Relaxed structures: Mg2Sn

Hydrostatic pressure was applied to Mg2Sn. The atoms and the lattice relaxed at each pressure.

Mg2Sn (Fm-3m), at 1.5 GPa, relaxed in r2SCAN (VASP):
{"group": "Fm-3m", "cell": {"a": 6.683}, "sites": [["Mg", "8c", 0.25, 0.25, 0.25], ["Sn", "4a", 0, 0, 0]]}

Mg2Sn (Fm-3m), at 1.5 GPa, relaxed in PBE+D3(BJ) (Quantum ESPRESSO):
{"group": "Fm-3m", "cell": {"a": 6.642}, "sites": [["Mg", "8c", 0.25, 0.25, 0.25], ["Sn", "4a", 0, 0, 0]]}

Mg2Sn (Fm-3m), at 1.5 GPa, relaxed in SCAN (VASP):
{"group": "Fm-3m", "cell": {"a": 6.689}, "sites": [["Mg", "8c", 0.25, 0.25, 0.25], ["Sn", "4a", 0, 0, 0]]}

Mg2Sn (Fm-3m), at 1.5 GPa, relaxed in LDA (CP2K):
{"group": "Fm-3m", "cell": {"a": 6.631}, "sites": [["Mg", "8c", 0.25, 0.25, 0.25], ["Sn", "4a", 0, 0, 0]]}

Mg2Sn (Fm-3m), at 3 GPa, relaxed in r2SCAN (VASP):
{"group": "Fm-3m", "cell": {"a": 6.623}, "sites": [["Mg", "8c", 0.25, 0.25, 0.25], ["Sn", "4a", 0, 0, 0]]}

Mg2Sn (Fm-3m), at 3 GPa, relaxed in PBE+D3(BJ) (Quantum ESPRESSO):
{"group": "Fm-3m", "cell": {"a": 6.578}, "sites": [["Mg", "8c", 0.25, 0.25, 0.25], ["Sn", "4a", 0, 0, 0]]}

Mg2Sn (Fm-3m), at 3 GPa, relaxed in SCAN (VASP):
{"group": "Fm-3m", "cell": {"a": 6.628}, "sites": [["Mg", "8c", 0.25, 0.25, 0.25], ["Sn", "4a", 0, 0, 0]]}

Mg2Sn (Fm-3m), at 3 GPa, relaxed in LDA (CP2K):
{"group": "Fm-3m", "cell": {"a": 6.57}, "sites": [["Mg", "8c", 0.25, 0.25, 0.25], ["Sn", "4a", 0, 0, 0]]}

Mg2Sn (Fm-3m), at 4.5 GPa, relaxed in r2SCAN (VASP):
{"group": "Fm-3m", "cell": {"a": 6.57}, "sites": [["Mg", "8c", 0.25, 0.25, 0.25], ["Sn", "4a", 0, 0, 0]]}

Mg2Sn (Fm-3m), at 4.5 GPa, relaxed in PBE+D3(BJ) (Quantum ESPRESSO):
{"group": "Fm-3m", "cell": {"a": 6.525}, "sites": [["Mg", "8c", 0.25, 0.25, 0.25], ["Sn", "4a", 0, 0, 0]]}

Mg2Sn (Fm-3m), at 4.5 GPa, relaxed in SCAN (VASP):
{"group": "Fm-3m", "cell": {"a": 6.574}, "sites": [["Mg", "8c", 0.25, 0.25, 0.25], ["Sn", "4a", 0, 0, 0]]}

Mg2Sn (Fm-3m), at 4.5 GPa, relaxed in LDA (CP2K):
{"group": "Fm-3m", "cell": {"a": 6.516}, "sites": [["Mg", "8c", 0.25, 0.25, 0.25], ["Sn", "4a", 0, 0, 0]]}

Mg2Sn (Fm-3m), at 6 GPa, relaxed in r2SCAN (VASP):
{"group": "Fm-3m", "cell": {"a": 6.521}, "sites": [["Mg", "8c", 0.25, 0.25, 0.25], ["Sn", "4a", 0, 0, 0]]}

Mg2Sn (Fm-3m), at 6 GPa, relaxed in PBE+D3(BJ) (Quantum ESPRESSO):
{"group": "Fm-3m", "cell": {"a": 6.473}, "sites": [["Mg", "8c", 0.25, 0.25, 0.25], ["Sn", "4a", 0, 0, 0]]}

Mg2Sn (Fm-3m), at 6 GPa, relaxed in SCAN (VASP):
{"group": "Fm-3m", "cell": {"a": 6.525}, "sites": [["Mg", "8c", 0.25, 0.25, 0.25], ["Sn", "4a", 0, 0, 0]]}

Mg2Sn (Fm-3m), at 6 GPa, relaxed in LDA (CP2K):
{"group": "Fm-3m", "cell": {"a": 6.466}, "sites": [["Mg", "8c", 0.25, 0.25, 0.25], ["Sn", "4a", 0, 0, 0]]}
